Relaxed structures: BaBiO3

In BaBiO3, one Bi atom in 6 (site 2 of 2) was replaced by P, Ge or Sn. All runs used one cell of 30 atoms, in which the atoms and the lattice relaxed.

BaBiO3 (P-1), relaxed in HISS+SOC:
{"group": "P-1", "cell": {"a": 6.093, "b": 6.093, "c": 6.123, "alpha": 119.5, "beta": 90.35, "gamma": 119.93}, "sites": [["Ba", "2i", 0.2487, 0.4937, 0.7423], ["Bi", "1a", 0, 0, 0], ["Bi", "1f", 0.5, 0, 0.5], ["O", "2i", 0.222, 0.996, 0.6973], ["O", "2i", 0.2638, 0.9306, 0.1937], ["O", "2i", 0.2983, 0.5247, 0.3024]]}

P substituting for Bi (site 2 of 2) in BaBiO3 (P-1), 1 in 6, relaxed in PBEsol:
30
Lattice="2.9985 -1.7416 4.9968 -6.151 3.4982 5.2223 0.1398 -10.3487 -0.1503" pbc="T T T"
Ba 0.055 -6.907 1.235
O -1.713 -4.302 1.505
O -0.344 -1.631 1.569
Bi 0.021 -3.477 2.509
O -1.576 -7.988 3.13
O -2.946 0.317 3.275
O 0.248 -5.347 3.506
O 1.755 -2.773 3.464
Ba -2.996 -5.453 3.685
Ba -0.186 0.087 3.746
O 1.82 -7.964 3.969
O -1.249 -2.726 4.097
O -4.472 2.524 4.473
Bi 0.06 -6.945 4.973
Bi -2.992 -1.687 5.125
Bi -6.125 3.479 5.247
O 1.121 -10.922 5.898
O -1.737 -5.892 6.026
O -4.815 -0.662 6.158
Ba -0.035 -3.404 6.368
Ba -3.034 1.699 6.471
O -0.185 -8.868 6.607
O -4.767 -5.766 6.647
O -3.216 -3.217 6.608
O -1.48 -0.583 6.663
P 0.232 -10.426 7.125
Bi -3.008 -5.137 7.606
O -2.719 -6.993 8.549
O -1.322 -4.339 8.607
Ba -2.823 -1.542 8.803

Ge substituting for Bi (site 2 of 2) in BaBiO3 (P-1), 1 in 6, relaxed in PBEsol:
{"group": "P-1", "cell": {"a": 6.066, "b": 8.55, "c": 10.447, "alpha": 114.06, "beta": 106.68, "gamma": 90.28}, "sites": [["Ba", "2i", 0.1521, 0.4179, 0.3161], ["Ba", "2i", 0.1634, 0.8981, 0.3157], ["Ba", "2i", 0.4987, 0.737, 0.9997], ["Bi", "1a", 0, 0, 0], ["Bi", "2i", 0.3329, 0.8328, 0.6652], ["Bi", "2i", 0.336, 0.3354, 0.6714], ["Ge", "1c", 0, 0.5, 0], ["O", "2i", 0.0094, 0.7117, 0.5003], ["O", "2i", 0.0504, 0.2619, 0.999], ["O", "2i", 0.1482, 0.4489, 0.8506], ["O", "2i", 0.1684, 0.8803, 0.8326], ["O", "2i", 0.276, 0.0838, 0.6826], ["O", "2i", 0.2974, 0.597, 0.1501], ["O", "2i", 0.3356, 0.0504, 0.1669], ["O", "2i", 0.4041, 0.5962, 0.6772], ["O", "2i", 0.493, 0.7939, 0.5013]]}

Ge substituting for Bi (site 2 of 2) in BaBiO3 (P-1), 1 in 6, relaxed in r2SCAN:
{"group": "P-1", "cell": {"a": 6.081, "b": 8.594, "c": 10.492, "alpha": 114.12, "beta": 106.77, "gamma": 90.17}, "sites": [["Ba", "2i", 0.1549, 0.4178, 0.317], ["Ba", "2i", 0.1621, 0.8992, 0.317], ["Ba", "2i", 0.5, 0.7372, 0], ["Bi", "1a", 0, 0, 0], ["Bi", "2i", 0.3327, 0.8327, 0.6653], ["Bi", "2i", 0.3358, 0.3357, 0.6715], ["Ge", "1c", 0, 0.5, 0], ["O", "2i", 0.0097, 0.7181, 0.5016], ["O", "2i", 0.0415, 0.2614, 0], ["O", "2i", 0.147, 0.444, 0.8514], ["O", "2i", 0.1684, 0.8889, 0.8322], ["O", "2i", 0.2847, 0.0803, 0.6773], ["O", "2i", 0.2956, 0.5926, 0.1488], ["O", "2i", 0.3363, 0.0569, 0.1676], ["O", "2i", 0.3924, 0.5968, 0.6768], ["O", "2i", 0.4926, 0.7842, 0.5018]]}

Ge substituting for Bi (site 2 of 2) in BaBiO3 (P-1), 1 in 6, relaxed in HISS+SOC:
{"group": "P-1", "cell": {"a": 6.026, "b": 8.539, "c": 10.404, "alpha": 114.17, "beta": 106.74, "gamma": 90.13}, "sites": [["Ba", "2i", 0.1544, 0.4178, 0.3156], ["Ba", "2i", 0.1611, 0.898, 0.3155], ["Ba", "2i", 0.499, 0.2647, 0.0002], ["Bi", "1a", 0, 0, 0], ["Bi", "2i", 0.3335, 0.8336, 0.6668], ["Bi", "2i", 0.3345, 0.3343, 0.669], ["Ge", "1c", 0, 0.5, 0], ["O", "2i", 0.0145, 0.7225, 0.5048], ["O", "2i", 0.0375, 0.258, 0.9995], ["O", "2i", 0.1467, 0.443, 0.8525], ["O", "2i", 0.1683, 0.8918, 0.8324], ["O", "2i", 0.2882, 0.0779, 0.6785], ["O", "2i", 0.2934, 0.5899, 0.148], ["O", "2i", 0.3369, 0.0602, 0.1665], ["O", "2i", 0.389, 0.5996, 0.676], ["O", "2i", 0.4926, 0.7855, 0.506]]}

Ge substituting for Bi (site 2 of 2) in BaBiO3 (P-1), 1 in 6, relaxed in HSE06:
{"group": "P-1", "cell": {"a": 6.061, "b": 8.582, "c": 10.466, "alpha": 114.14, "beta": 106.75, "gamma": 90.18}, "sites": [["Ba", "2i", 0.1535, 0.4178, 0.3151], ["Ba", "2i", 0.1614, 0.8974, 0.3151], ["Ba", "2i", 0.4998, 0.2644, 0.0001], ["Bi", "1a", 0, 0, 0], ["Bi", "2i", 0.3333, 0.8333, 0.6665], ["Bi", "2i", 0.3348, 0.3346, 0.6694], ["Ge", "1c", 0, 0.5, 0], ["O", "2i", 0.0125, 0.718, 0.5039], ["O", "2i", 0.0428, 0.2588, 0], ["O", "2i", 0.1466, 0.4444, 0.8516], ["O", "2i", 0.1686, 0.8887, 0.8329], ["O", "2i", 0.2835, 0.0793, 0.679], ["O", "2i", 0.2949, 0.5928, 0.1485], ["O", "2i", 0.3358, 0.0559, 0.1669], ["O", "2i", 0.3953, 0.5995, 0.6785], ["O", "2i", 0.4917, 0.7865, 0.504]]}

Sn substituting for Bi (site 2 of 2) in BaBiO3 (P-1), 1 in 6, relaxed in PBEsol:
{"group": "P-1", "cell": {"a": 6.127, "b": 8.585, "c": 10.528, "alpha": 113.98, "beta": 106.72, "gamma": 90.28}, "sites": [["Ba", "2i", 0.1559, 0.4178, 0.327], ["Ba", "2i", 0.1704, 0.9088, 0.326], ["Ba", "2i", 0.4962, 0.7449, 0.0001], ["Bi", "1a", 0, 0, 0], ["Bi", "2i", 0.3334, 0.8334, 0.6665], ["Bi", "2i", 0.3355, 0.3352, 0.6707], ["O", "2i", 0.0106, 0.7127, 0.5036], ["O", "2i", 0.0651, 0.2587, 0.9977], ["O", "2i", 0.1581, 0.4574, 0.8402], ["O", "2i", 0.1711, 0.8756, 0.8317], ["O", "2i", 0.2666, 0.0816, 0.6771], ["O", "2i", 0.3179, 0.6142, 0.1602], ["O", "2i", 0.3391, 0.0475, 0.1683], ["O", "2i", 0.4075, 0.5923, 0.6708], ["O", "2i", 0.4932, 0.7953, 0.5038], ["Sn", "1c", 0, 0.5, 0]]}

Sn substituting for Bi (site 2 of 2) in BaBiO3 (P-1), 1 in 6, relaxed in r2SCAN:
{"group": "P-1", "cell": {"a": 6.145, "b": 8.625, "c": 10.578, "alpha": 114.01, "beta": 106.77, "gamma": 90.19}, "sites": [["Ba", "2i", 0.1584, 0.4177, 0.3273], ["Ba", "2i", 0.1687, 0.9096, 0.3271], ["Ba", "2i", 0.4981, 0.7448, 0], ["Bi", "1a", 0, 0, 0], ["Bi", "2i", 0.3334, 0.8334, 0.6668], ["Bi", "2i", 0.3357, 0.3356, 0.6713], ["O", "2i", 0.0121, 0.7184, 0.5053], ["O", "2i", 0.0564, 0.2599, 0.9991], ["O", "2i", 0.1577, 0.4508, 0.8405], ["O", "2i", 0.1719, 0.8826, 0.8313], ["O", "2i", 0.2748, 0.0792, 0.6742], ["O", "2i", 0.3175, 0.6091, 0.1595], ["O", "2i", 0.3402, 0.053, 0.1691], ["O", "2i", 0.3984, 0.5938, 0.6718], ["O", "2i", 0.4924, 0.7885, 0.5049], ["Sn", "1c", 0, 0.5, 0]]}

Sn substituting for Bi (site 2 of 2) in BaBiO3 (P-1), 1 in 6, relaxed in HISS+SOC:
{"group": "P-1", "cell": {"a": 6.09, "b": 8.555, "c": 10.506, "alpha": 113.98, "beta": 106.76, "gamma": 90.17}, "sites": [["Ba", "2i", 0.1576, 0.4169, 0.327], ["Ba", "2i", 0.1693, 0.91, 0.3267], ["Ba", "2i", 0.4999, 0.7458, 0.0001], ["Bi", "1a", 0, 0, 0], ["Bi", "2i", 0.3348, 0.8348, 0.6695], ["Bi", "2i", 0.3366, 0.3366, 0.6734], ["O", "2i", 0.0203, 0.7202, 0.5127], ["O", "2i", 0.052, 0.2565, 0.9995], ["O", "2i", 0.1568, 0.4491, 0.8412], ["O", "2i", 0.1719, 0.8889, 0.8358], ["O", "2i", 0.2787, 0.0793, 0.6827], ["O", "2i", 0.3157, 0.607, 0.1585], ["O", "2i", 0.3357, 0.0543, 0.1646], ["O", "2i", 0.4028, 0.6023, 0.6806], ["O", "2i", 0.4916, 0.7937, 0.5126], ["Sn", "1c", 0, 0.5, 0]]}

Sn substituting for Bi (site 2 of 2) in BaBiO3 (P-1), 1 in 6, relaxed in HSE06:
{"group": "P-1", "cell": {"a": 6.123, "b": 8.603, "c": 10.558, "alpha": 113.97, "beta": 106.77, "gamma": 90.21}, "sites": [["Ba", "2i", 0.1563, 0.4171, 0.3256], ["Ba", "2i", 0.1694, 0.9086, 0.3258], ["Ba", "2i", 0.4984, 0.7443, 0], ["Bi", "1a", 0, 0, 0], ["Bi", "2i", 0.3344, 0.8343, 0.6687], ["Bi", "2i", 0.3357, 0.3357, 0.6712], ["O", "2i", 0.0178, 0.7163, 0.5101], ["O", "2i", 0.0573, 0.2561, 0.0003], ["O", "2i", 0.1567, 0.4507, 0.8411], ["O", "2i", 0.1707, 0.8857, 0.8348], ["O", "2i", 0.2737, 0.0786, 0.6792], ["O", "2i", 0.3153, 0.61, 0.1592], ["O", "2i", 0.3361, 0.0504, 0.165], ["O", "2i", 0.4059, 0.601, 0.68], ["O", "2i", 0.493, 0.7935, 0.5103], ["Sn", "1c", 0, 0.5, 0]]}
